Relaxed structures: CdHg3Te4

In CdHg3Te4, one Hg atom in 12 (site 2 of 2) was replaced by Al, Ag or Sb. All runs used one cell of 32 atoms, in which the atoms and the lattice relaxed.

CdHg3Te4 (Pmn21), relaxed in vdW-DF3-opt2 (Quantum ESPRESSO):
{"group": "Pmn2_1", "cell": {"a": 9.297, "b": 8.052, "c": 7.655}, "sites": [["Cd", "2a", 0, 0.8331, 0.4995], ["Hg", "2a", 0, 0.1659, 0.9987], ["Hg", "4b", 0.25, 0.3333, 0.4983], ["Te", "2a", 0, 0.1654, 0.6249], ["Te", "2a", 0, 0.8327, 0.1272], ["Te", "4b", 0.2494, 0.6671, 0.6246]]}

CdHg3Te4 (Pmn21), relaxed in r2SCAN+rVV10 (our DFT code):
{"group": "Pmn2_1", "cell": {"a": 9.207, "b": 7.974, "c": 7.572}, "sites": [["Cd", "2a", 0, 0.8333, 0.4995], ["Hg", "2a", 0, 0.1664, 0.9988], ["Hg", "4b", 0.25, 0.6665, 0.9986], ["Te", "2a", 0, 0.1663, 0.6249], ["Te", "2a", 0, 0.8331, 0.126], ["Te", "4b", 0.2498, 0.6669, 0.6248]]}

Al substituting for Hg (site 2 of 2) in CdHg3Te4 (Pmn21), 1 in 12, relaxed in r2SCAN (our DFT code):
32
Lattice="-0.0038 -8.0505 7.5905 0.0022 8.0529 7.5929 -9.2966 -0.0046 -7.5907" pbc="T T T"
Te -6.961 -2.674 -1.01
Te -9.267 -6.666 -0.943
Te -4.616 1.294 -0.913
Hg -6.97 2.609 -0.08
Hg -6.956 -5.306 0.015
Hg -9.23 -1.376 0.049
Cd -4.698 -1.381 0.069
Te -0.016 -1.278 2.804
Te -6.986 2.717 2.782
Te -4.638 6.751 2.785
Te -6.972 -5.2 2.935
Te -4.778 -1.453 2.949
Te -2.368 2.625 2.869
Te -9.173 -1.446 2.952
Hg -6.974 5.415 3.702
Hg -4.614 -6.699 3.832
Al -6.974 -2.681 3.806
Hg -2.252 -2.731 3.835
Cd -9.225 1.317 3.802
Hg -4.744 1.348 3.829
Cd -0.002 1.388 3.811
Hg -2.402 5.301 3.808
Te -6.991 -2.698 6.48
Te -2.299 -2.664 6.689
Te -0.025 1.31 6.654
Te -4.659 1.354 6.676
Te -2.358 5.378 6.671
Cd -4.665 -1.347 7.519
Hg -0.043 6.76 7.538
Hg -2.32 -5.349 7.605
Hg -2.318 2.7 7.613
Te -2.275 2.646 10.465

Al substituting for Hg (site 2 of 2) in CdHg3Te4 (Pmn21), 1 in 12, relaxed in PBEsol (our DFT code):
32
Lattice="-0.003 -7.9742 7.5059 0.0015 7.9765 7.5083 -9.2067 -0.0037 -7.5061" pbc="T T T"
Te -6.895 -2.649 -0.988
Te -9.181 -6.609 -0.928
Te -4.577 1.283 -0.904
Hg -6.904 2.602 -0.08
Hg -6.895 -5.261 0.018
Hg -9.152 -1.36 0.04
Cd -4.648 -1.364 0.062
Te -0.013 -1.274 2.778
Te -2.34 2.609 2.836
Te -6.916 2.688 2.754
Te -4.594 6.682 2.764
Te -6.901 -5.172 2.899
Te -9.103 -1.419 2.91
Te -4.712 -1.424 2.913
Hg -6.907 5.355 3.673
Hg -4.569 -6.635 3.782
Al -6.907 -2.655 3.76
Hg -2.242 -2.697 3.785
Cd -9.14 1.312 3.76
Hg -4.684 1.336 3.781
Cd -0.004 1.368 3.767
Hg -2.362 5.263 3.764
Te -6.922 -2.668 6.431
Te -2.28 -2.644 6.613
Te -4.618 1.341 6.603
Te -0.023 1.299 6.583
Te -2.336 5.326 6.598
Cd -4.614 -1.331 7.443
Hg -2.301 -5.307 7.513
Hg -2.299 2.669 7.518
Hg -0.036 6.685 7.455
Te -2.255 2.626 10.345

Al substituting for Hg (site 2 of 2) in CdHg3Te4 (Pmn21), 1 in 12, relaxed in HSE06 (VASP):
32
Lattice="-0.0024 -8.068 7.4949 0.0033 8.0658 7.4925 -9.3368 -0.0022 -7.4943" pbc="T T T"
Te -6.991 -2.678 -0.967
Te -9.317 -6.703 -0.893
Te -4.647 1.313 -0.886
Hg -6.999 2.642 -0.098
Hg -6.997 -5.334 -0.038
Hg -9.292 -1.382 -0.012
Cd -4.708 -1.373 0.038
Te -0.011 -1.304 2.801
Te -2.368 2.642 2.84
Te -7.007 2.715 2.765
Te -4.662 6.755 2.793
Te -6.994 -5.215 2.891
Te -9.205 -1.45 2.899
Te -4.803 -1.439 2.923
Al -7.004 -2.692 3.739
Hg -2.376 5.33 3.736
Hg -7.003 5.405 3.659
Hg -4.633 -6.7 3.771
Hg -2.293 -2.729 3.757
Cd -9.268 1.321 3.752
Hg -4.74 1.367 3.775
Cd 0.001 1.388 3.759
Te -7.017 -2.691 6.415
Te -2.32 -2.68 6.61
Te -0.017 1.32 6.603
Te -4.677 1.352 6.613
Te -2.362 5.386 6.596
Cd -4.677 -1.352 7.434
Hg -0.035 6.739 7.444
Hg -2.33 -5.374 7.476
Hg -2.331 2.698 7.479
Te -2.288 2.651 10.335

Ag substituting for Hg (site 2 of 2) in CdHg3Te4 (Pmn21), 1 in 12, relaxed in r2SCAN (our DFT code):
32
Lattice="0.0018 -7.993 7.6244 -0.0023 7.988 7.619 -9.2256 0.0048 -7.6214" pbc="T T T"
Te -9.22 -1.331 -4.756
Cd -9.199 1.346 -3.821
Te -9.203 1.341 -0.97
Te -4.635 1.338 -0.968
Te -6.927 -2.666 -0.924
Cd -4.6 -1.32 0.021
Hg -6.919 2.745 0.045
Hg -9.17 6.624 0.022
Hg -6.919 -5.356 0.054
Te -4.673 -1.365 2.845
Te -2.296 2.678 2.85
Te -6.928 -5.264 2.866
Te -9.165 -1.348 2.872
Te -6.915 2.648 2.878
Te -4.619 6.65 2.857
Hg -4.668 -6.647 3.797
Ag -6.918 -2.664 3.818
Hg -2.351 -2.63 3.794
Hg -4.576 1.277 3.796
Hg -2.265 5.37 3.811
Hg -6.922 5.31 3.868
Te -6.907 -2.657 6.593
Te -0.002 -6.679 6.656
Te -2.313 -2.661 6.652
Te -4.611 1.317 6.652
Te -2.299 5.33 6.662
Hg -2.313 -5.337 7.624
Cd -4.639 -1.353 7.641
Hg -2.297 2.652 7.626
Hg -0.03 -1.316 7.686
Te -2.321 2.663 10.474
Cd -0.022 1.307 11.427

Ag substituting for Hg (site 2 of 2) in CdHg3Te4 (Pmn21), 1 in 12, relaxed in PBEsol (our DFT code):
32
Lattice="0.0017 -7.9134 7.5512 -0.0024 7.908 7.5454 -9.1264 0.0051 -7.5479" pbc="T T T"
Te -9.122 -1.314 -4.713
Cd -9.097 1.336 -3.782
Te -9.107 1.325 -0.959
Te -4.583 1.321 -0.959
Te -6.851 -2.639 -0.918
Cd -4.552 -1.308 0.032
Hg -6.844 2.708 0.034
Hg -9.076 6.562 0.017
Hg -6.843 -5.299 0.054
Te -6.852 -5.195 2.844
Te -4.634 -1.358 2.828
Te -6.843 2.625 2.845
Te -2.273 2.647 2.823
Te -4.568 6.586 2.828
Te -9.055 -1.343 2.85
Hg -4.614 -6.579 3.762
Ag -6.844 -2.636 3.783
Hg -2.321 -2.607 3.761
Hg -4.537 1.269 3.761
Hg -6.848 5.262 3.824
Hg -2.243 5.309 3.772
Te -6.835 -2.633 6.516
Te -0.001 -6.611 6.593
Te -2.287 -2.633 6.59
Te -4.564 1.301 6.589
Te -2.277 5.278 6.597
Hg -2.287 -5.28 7.552
Cd -4.593 -1.342 7.567
Hg -0.023 -1.306 7.611
Hg -2.276 2.628 7.553
Te -2.293 2.636 10.374
Cd -0.018 1.289 11.319

Ag substituting for Hg (site 2 of 2) in CdHg3Te4 (Pmn21), 1 in 12, relaxed in HSE06 (VASP):
32
Lattice="0.0248 -8.0264 7.5715 -0.0248 8.0204 7.5652 -9.2112 0.0317 -7.5684" pbc="T T T"
Te -9.2 -1.311 -4.72
Cd -9.186 1.377 -3.807
Te -9.201 1.365 -0.96
Te -4.634 1.36 -0.958
Te -6.917 -2.667 -0.921
Cd -4.589 -1.31 0.007
Hg -6.918 2.769 0.041
Hg -9.172 6.68 0.024
Hg -6.897 -5.361 0.052
Te -6.886 -5.264 2.846
Te -9.152 -1.322 2.85
Te -4.646 -1.339 2.825
Te -2.296 2.701 2.829
Te -4.622 6.696 2.84
Te -6.903 2.686 2.859
Hg -4.647 -6.669 3.773
Ag -6.9 -2.648 3.794
Hg -2.346 -2.638 3.775
Hg -4.578 1.299 3.775
Hg -6.924 5.35 3.831
Hg -2.284 5.389 3.789
Te 0.011 -6.714 6.612
Te -6.899 -2.658 6.564
Te -2.302 -2.675 6.611
Te -4.611 1.342 6.609
Te -2.311 5.349 6.618
Hg -2.285 -5.355 7.571
Cd -4.624 -1.339 7.577
Hg -0.017 -1.324 7.627
Hg -2.291 2.67 7.575
Te -2.328 2.694 10.402
Cd -0.035 1.31 11.331

Sb substituting for Hg (site 2 of 2) in CdHg3Te4 (Pmn21), 1 in 12, relaxed in r2SCAN (our DFT code):
32
Lattice="0.0305 -8.1246 7.5677 -0.0303 8.1156 7.558 -9.3292 0.0395 -7.5629" pbc="T T T"
Te -9.224 -1.366 -4.766
Te -9.321 1.404 -0.955
Te -4.686 1.357 -0.95
Te -7.024 -2.697 -0.475
Hg -6.995 2.865 -0.065
Hg -9.258 6.753 -0.111
Cd -4.577 -1.288 0.047
Hg -6.984 -5.561 0.139
Te -2.31 2.712 2.845
Te -6.992 2.901 2.819
Te -4.824 6.676 2.779
Te -4.431 -1.166 2.879
Te -6.885 -5.656 2.953
Sb -6.985 -2.656 3.043
Hg -4.372 -6.981 3.801
Hg -2.169 -2.7 3.847
Cd -0.061 1.249 3.772
Cd -9.28 1.558 3.78
Hg -4.74 1.564 3.822
Hg -2.549 5.369 3.807
Hg -7.087 5.469 4.251
Te -7.011 -2.697 6.263
Te 0.013 -6.775 6.619
Te -4.67 1.337 6.644
Te -2.363 5.404 6.632
Te -2.354 -2.741 6.661
Cd -4.753 -1.407 7.449
Hg -2.325 2.698 7.518
Hg -2.328 -5.461 7.564
Hg -0.151 -1.254 7.65
Te -2.323 2.757 10.382
Te -0.245 -1.18 10.478

Sb substituting for Hg (site 2 of 2) in CdHg3Te4 (Pmn21), 1 in 12, relaxed in PBEsol (our DFT code):
32
Lattice="0.024 -8.0453 7.4754 -0.025 8.0389 7.4685 -9.237 0.0315 -7.4713" pbc="T T T"
Te -9.129 -1.368 -4.712
Te -4.632 1.34 -0.931
Te -9.231 1.377 -0.937
Te -6.95 -2.676 -0.465
Hg -6.923 2.823 -0.092
Hg -9.166 6.679 -0.116
Hg -6.915 -5.497 0.142
Cd -4.532 -1.278 0.059
Te -4.768 6.611 2.744
Te -2.298 2.682 2.814
Te -6.924 2.883 2.771
Te -6.844 -5.615 2.936
Te -4.374 -1.146 2.857
Sb -6.916 -2.633 2.996
Cd -0.084 1.222 3.731
Cd -9.174 1.548 3.745
Hg -4.371 -6.9 3.752
Hg -2.152 -2.691 3.787
Hg -4.706 1.546 3.781
Hg -2.506 5.316 3.759
Hg -6.995 5.415 4.18
Te -6.944 -2.676 6.164
Te 0.013 -6.709 6.55
Te -2.328 -2.707 6.581
Te -4.626 1.323 6.575
Te -2.335 5.351 6.56
Cd -4.715 -1.401 7.351
Hg -2.302 2.672 7.431
Hg -2.302 -5.392 7.467
Hg -0.135 -1.252 7.567
Te -2.299 2.715 10.263
Te -0.243 -1.16 10.368

Sb substituting for Hg (site 2 of 2) in CdHg3Te4 (Pmn21), 1 in 12, relaxed in vdW-DF3-opt2 (Quantum ESPRESSO):
32
Lattice="0.0648 -8.1202 7.5773 -0.0522 8.113 7.5694 -9.3351 0.0709 -7.5811" pbc="T T T"
Te -9.147 -1.324 -4.898
Hg -7.162 -2.601 -3.139
Te -9.243 -6.646 -0.989
Te -4.674 1.327 -1.034
Te -9.337 1.384 -1.011
Te -7.059 -2.672 -0.293
Hg -9.349 6.807 -0.29
Hg -6.996 2.815 -0.141
Cd -4.583 -1.262 0.09
Hg -6.931 -5.568 0.269
Te -6.954 3.043 2.749
Te -4.966 6.647 2.719
Te -2.311 2.682 2.849
Te -4.433 -1.172 2.926
Te -6.768 -5.616 3.081
Sb -7.012 -2.631 3.07
Hg -4.157 -7.07 3.706
Cd -0.027 1.236 3.718
Cd -9.213 1.68 3.727
Hg -4.811 1.57 3.803
Hg -2.684 5.355 3.751
Hg -2.06 -2.568 3.897
Te -7.007 -2.696 6.204
Te -4.677 1.359 6.644
Te -2.445 5.393 6.6
Te -2.34 -2.755 6.694
Cd -4.744 -1.39 7.392
Hg -2.295 2.685 7.525
Hg -2.305 -5.517 7.581
Hg -0.21 -1.23 7.808
Te -2.266 2.848 10.384
Te -0.279 -1.137 10.624

Sb substituting for Hg (site 2 of 2) in CdHg3Te4 (Pmn21), 1 in 12, relaxed in r2SCAN+rVV10 (our DFT code):
32
Lattice="0.0492 -8.0613 7.5185 -0.0444 8.0493 7.5055 -9.2454 0.0599 -7.5149" pbc="T T T"
Te -9.111 -1.334 -4.788
Hg -7.029 -2.599 -3.217
Te -4.65 1.337 -0.968
Te -9.233 1.389 -0.967
Te -9.202 -6.648 -0.945
Te -6.979 -2.666 -0.408
Hg -9.197 6.719 -0.178
Hg -6.934 2.854 -0.095
Cd -4.536 -1.268 0.076
Hg -6.898 -5.518 0.2
Te -4.843 6.612 2.726
Te -2.28 2.685 2.824
Te -6.91 2.941 2.766
Te -4.389 -1.148 2.89
Te -6.755 -5.594 2.992
Sb -6.936 -2.619 2.996
Cd -0.042 1.23 3.725
Cd -9.168 1.61 3.74
Hg -4.228 -6.972 3.755
Hg -2.11 -2.639 3.835
Hg -4.717 1.574 3.796
Hg -2.594 5.32 3.765
Te -6.948 -2.673 6.162
Te -2.324 -2.73 6.623
Te -4.632 1.336 6.598
Te -2.374 5.357 6.574
Cd -4.713 -1.396 7.364
Hg -2.3 -5.44 7.518
Hg -2.287 2.669 7.455
Hg -0.177 -1.236 7.667
Te -2.284 2.769 10.298
Te -0.272 -1.147 10.464

Sb substituting for Hg (site 2 of 2) in CdHg3Te4 (Pmn21), 1 in 12, relaxed in HSE06 (VASP):
32
Lattice="0.0244 -8.114 7.553 -0.0247 8.1094 7.5479 -9.3353 0.0306 -7.5502" pbc="T T T"
Te -9.245 -1.373 -4.744
Te -4.671 1.354 -0.92
Te -7.027 -2.693 -0.607
Hg -6.995 2.817 -0.071
Hg -9.288 6.756 -0.098
Hg -6.992 -5.502 0.09
Cd -4.606 -1.311 0.052
Te -2.31 2.717 2.847
Te -6.992 2.862 2.817
Te -4.781 6.696 2.787
Te -6.927 -5.64 2.914
Te -4.432 -1.178 2.884
Sb -6.973 -2.661 3.13
Hg -4.469 -6.919 3.821
Hg -2.178 -2.727 3.831
Cd -0.066 1.252 3.8
Cd -9.297 1.534 3.783
Hg -4.716 1.55 3.816
Hg -2.516 5.369 3.817
Hg -7.049 5.459 4.106
Te -7.037 -2.705 6.281
Te 0.009 -6.759 6.617
Te -2.355 -2.721 6.643
Te -4.679 1.348 6.634
Te -0.004 1.353 6.63
Te -2.363 5.394 6.634
Cd -4.76 -1.398 7.431
Hg -2.334 2.694 7.527
Hg -2.318 -5.423 7.553
Hg -0.109 -1.292 7.629
Te -2.341 2.732 10.383
Te -0.215 -1.202 10.458
